Relaxed structures: TaNb2CN2

In TaNb2CN2, every Ta atom was replaced by Ti, V or W. Each began in the structure of TaNb2CN2, and the atoms and the lattice relaxed within its symmetry.

VNb2CN2 (P-6m2), relaxed in PBE (Quantum ESPRESSO):
{"group": "P-6m2", "cell": {"a": 2.93, "c": 8.396}, "sites": [["C", "1a", 0, 0, 0], ["N", "2g", 0, 0, 0.3479], ["Nb", "2h", "1/3", "2/3", 0.171], ["V", "1d", "1/3", "2/3", 0.5]]}

WNb2CN2 (P-6m2), relaxed in PBE (Quantum ESPRESSO):
{"group": "P-6m2", "cell": {"a": 2.954, "c": 8.658}, "sites": [["C", "1a", 0, 0, 0], ["N", "2g", 0, 0, 0.3451], ["Nb", "2h", "1/3", "2/3", 0.1652], ["W", "1d", "1/3", "2/3", 0.5]]}

VNb2CN2 (P-6m2), held on the lattice of TaNb2CN2, relaxed in PBE (Quantum ESPRESSO):
{"group": "P-6m2", "cell": {"a": 2.988, "c": 8.632}, "sites": [["C", "1a", 0, 0, 0], ["N", "2g", 0, 0, 0.3474], ["Nb", "2h", "1/3", "2/3", 0.1702], ["V", "1d", "1/3", "2/3", 0.5]]}
